Relaxed structures: SnBi

Biaxial strain was applied to SnBi in the (100) plane. Positive strain is tensile. The atoms and the rest of the lattice relaxed, so that the only stress is the imposed one.

SnBi (I-4m2), relaxed in PBEsol (our DFT code):
{"group": "I-4m2", "cell": {"a": 6.087, "c": 3.236}, "sites": [["Bi", "2d", 0, 0.5, 0.75], ["Sn", "2a", 0, 0, 0]]}

SnBi (I-4m2), relaxed in r2SCAN (our DFT code):
{"group": "I-4m2", "cell": {"a": 6.15, "c": 3.269}, "sites": [["Bi", "2d", 0, 0.5, 0.75], ["Sn", "2a", 0, 0, 0]]}

SnBi (I-4m2), +1.2% biaxial strain in the (100) plane, relaxed in PBEsol (our DFT code):
{"group": "Imm2", "cell": {"a": 5.951, "b": 6.16, "c": 3.275}, "sites": [["Bi", "2b", 0, 0.5, 0.2133], ["Sn", "2a", 0, 0, 0.0367]]}

SnBi (I-4m2), +1.2% biaxial strain in the (100) plane, relaxed in r2SCAN (our DFT code):
{"group": "Imm2", "cell": {"a": 6.071, "b": 6.224, "c": 3.309}, "sites": [["Bi", "2b", 0, 0.5, 0.2323], ["Sn", "2a", 0, 0, 0.0177]]}

SnBi (I-4m2), +1.2% biaxial strain in the (100) plane, relaxed in PBE (CP2K):
{"group": "Imm2", "cell": {"a": 6.112, "b": 6.296, "c": 3.359}, "sites": [["Bi", "2b", 0, 0.5, 0.2218], ["Sn", "2a", 0, 0, 0.0282]]}

SnBi (I-4m2), +2.4% biaxial strain in the (100) plane, relaxed in PBEsol (our DFT code):
{"group": "Imm2", "cell": {"a": 5.843, "b": 6.233, "c": 3.314}, "sites": [["Bi", "2b", 0, 0.5, 0.1878], ["Sn", "2a", 0, 0, 0.0622]]}

SnBi (I-4m2), +2.4% biaxial strain in the (100) plane, relaxed in r2SCAN (our DFT code):
{"group": "Imm2", "cell": {"a": 5.96, "b": 6.298, "c": 3.348}, "sites": [["Bi", "2b", 0, 0.5, 0.2073], ["Sn", "2a", 0, 0, 0.0427]]}

SnBi (I-4m2), +2.4% biaxial strain in the (100) plane, relaxed in PBE (CP2K):
{"group": "Imm2", "cell": {"a": 5.999, "b": 6.37, "c": 3.398}, "sites": [["Bi", "2b", 0, 0.5, 0.1965], ["Sn", "2a", 0, 0, 0.0535]]}

SnBi (I-4m2), +3.6% biaxial strain in the (100) plane, relaxed in PBEsol (our DFT code):
{"group": "Imm2", "cell": {"a": 5.681, "b": 6.306, "c": 3.353}, "sites": [["Bi", "2b", 0, 0.5, 0.1399], ["Sn", "2a", 0, 0, 0.1101]]}

SnBi (I-4m2), +3.6% biaxial strain in the (100) plane, relaxed in PBE (VASP):
{"group": "Imm2", "cell": {"a": 5.78, "b": 6.412, "c": 3.415}, "sites": [["Bi", "2b", 0, 0.5, 0.1447], ["Sn", "2a", 0, 0, 0.1053]]}

SnBi (I-4m2), +3.6% biaxial strain in the (100) plane, relaxed in r2SCAN (our DFT code):
{"group": "Imm2", "cell": {"a": 5.866, "b": 6.371, "c": 3.387}, "sites": [["Bi", "2b", 0, 0.5, 0.1889], ["Sn", "2a", 0, 0, 0.0611]]}

SnBi (I-4m2), +3.6% biaxial strain in the (100) plane, other dimensions held, relaxed in PBEsol (our DFT code):
{"group": "Imm2", "cell": {"a": 6.087, "b": 6.306, "c": 3.353}, "sites": [["Bi", "2b", 0, 0.5, 0.217], ["Sn", "2a", 0, 0, 0.033]]}

SnBi (I-4m2), +3.6% biaxial strain in the (100) plane, other dimensions held, relaxed in r2SCAN (our DFT code):
{"group": "Imm2", "cell": {"a": 6.15, "b": 6.371, "c": 3.387}, "sites": [["Bi", "2b", 0, 0.5, 0.2276], ["Sn", "2a", 0, 0, 0.0224]]}

SnBi (I-4m2), +3.6% biaxial strain in the (100) plane, other dimensions held, relaxed in PBE (CP2K):
{"group": "Imm2", "cell": {"a": 6.221, "b": 6.445, "c": 3.438}, "sites": [["Bi", "2b", 0, 0.5, 0.2208], ["Sn", "2a", 0, 0, 0.0292]]}
